Relaxed structures: Mg4Co

Films of Mg4Co with (001) faces were cut to different thicknesses. Each has the bulk's composition, and bare surfaces. Indices refer to the conventional cell of the ordered crystal (C2/c). The in-plane lattice was held at the bulk's, and all atoms relaxed.

The (001) surface of Mg4Co (C2/c), 3.9 Å film, spin-polarized, relaxed in PBEsol:
10
Lattice="7.4319 -0.0103 0 -3.2563 6.6806 0 0 0 15.7576" pbc="T T F"
Mg 2.242 2.135 6.398
Mg 5.192 0.367 6.756
Mg -2.512 6.028 6.999
Co 2.747 4.601 7.121
Mg 0.2 4.57 7.611
Mg 4.67 3.21 8.147
Co 2.124 3.179 8.636
Mg -0.049 1.763 8.759
Mg 2.934 0.732 9.002
Mg 2.628 5.644 9.359

The (001) surface of Mg4Co (C2/c), 7.8 Å film, spin-polarized, relaxed in PBEsol:
20
Lattice="7.4319 -0.0103 0 -3.2563 6.6806 0 0 0 19.6626" pbc="T T F"
Mg 2.498 2.756 6.527
Mg -2.398 5.918 6.608
Mg 5.201 0.347 6.756
Mg 0.306 4.711 7.689
Co 3.017 4.952 7.812
Mg 4.818 3.187 8.297
Mg -0.034 1.62 8.441
Mg 3.023 0.93 8.995
Co 2.002 3.311 8.985
Mg -2.37 5.671 9.722
Mg 2.244 6.01 9.941
Co 1.128 1.688 10.678
Mg 0.107 4.069 10.668
Mg 3.164 3.379 11.221
Mg 5.744 1.803 11.366
Co 0.113 0.047 11.85
Mg 2.824 0.288 11.973
Mg -2.072 4.653 12.907
Mg 0.631 2.243 13.136
Mg 2.272 5.762 13.054

The (001) surface of Mg4Co (C2/c), 11.7 Å film, spin-polarized, relaxed in PBEsol:
30
Lattice="7.4319 -0.0103 0 -3.2563 6.6806 0 0 0 23.5676" pbc="T T F"
Mg 2.414 3.024 6.543
Mg 5.081 0.612 6.779
Mg -2.519 6.212 6.759
Mg 0.173 4.884 7.603
Co 2.886 5.216 7.872
Mg 4.721 3.493 8.34
Mg -0.204 1.875 8.592
Mg 2.655 1.099 8.873
Co 1.876 3.555 8.964
Mg 1.812 6.356 9.744
Mg -2.745 6.009 10.161
Mg -0.001 4.203 10.62
Co 1.049 1.835 10.902
Mg 3.278 3.263 10.986
Mg 5.926 1.842 11.615
Mg 2.896 0.367 11.952
Mg 2.287 5.627 12.581
Co 0.34 0.385 12.666
Mg -1.866 4.697 12.947
Mg 0.877 2.891 13.407
Mg 3.753 2.533 13.824
Co 3.689 5.335 14.604
Mg 6.166 1.11 14.694
Mg 1.594 0.345 14.975
Mg 0.844 5.397 15.228
Co 2.679 3.674 15.696
Mg 5.391 4.005 15.964
Mg 3.74 1.597 16.788
Mg 0.652 2.688 16.809
Mg 3.151 5.866 17.025

The (001) surface of Mg4Co (C2/c), 15.6 Å film, spin-polarized, relaxed in PBEsol:
40
Lattice="7.4319 -0.0103 0 -3.2563 6.6806 0 0 0 27.4726" pbc="T T F"
Mg 2.267 3.127 6.531
Mg -2.736 6.213 6.722
Mg 4.852 0.674 6.772
Mg -0.025 4.952 7.541
Co 2.674 5.299 7.899
Mg 4.498 3.564 8.416
Mg -0.424 1.916 8.48
Mg 2.483 1.164 8.858
Co 1.627 3.598 8.95
Mg 1.597 6.358 9.815
Mg -2.96 6.14 10.121
Mg -0.364 4.318 10.484
Co 0.823 2.002 10.757
Mg 2.973 3.449 11.06
Mg 5.646 1.949 11.55
Mg 2.733 0.555 11.941
Co 0.204 0.626 12.526
Mg 2.225 5.8 12.756
Mg -2.271 4.819 12.867
Mg 0.519 3.144 13.174
Mg 3.306 2.965 14.298
Mg 6.095 1.29 14.605
Mg 1.599 0.309 14.717
Co 3.621 5.483 14.947
Mg 1.092 5.555 15.532
Mg -1.821 4.161 15.923
Mg 0.851 2.66 16.413
Co 3.002 4.107 16.715
Mg 4.189 1.791 16.988
Mg 3.528 6.65 17.351
Mg -1.029 6.432 17.657
Co 2.198 2.512 18.523
Mg 1.342 4.945 18.615
Mg 4.249 4.193 18.992
Mg -0.674 2.545 19.057
Co 1.151 0.81 19.573
Mg 3.849 1.158 19.932
Mg -1.028 5.435 20.701
Mg 3.304 6.577 20.75
Mg 1.557 2.982 20.942
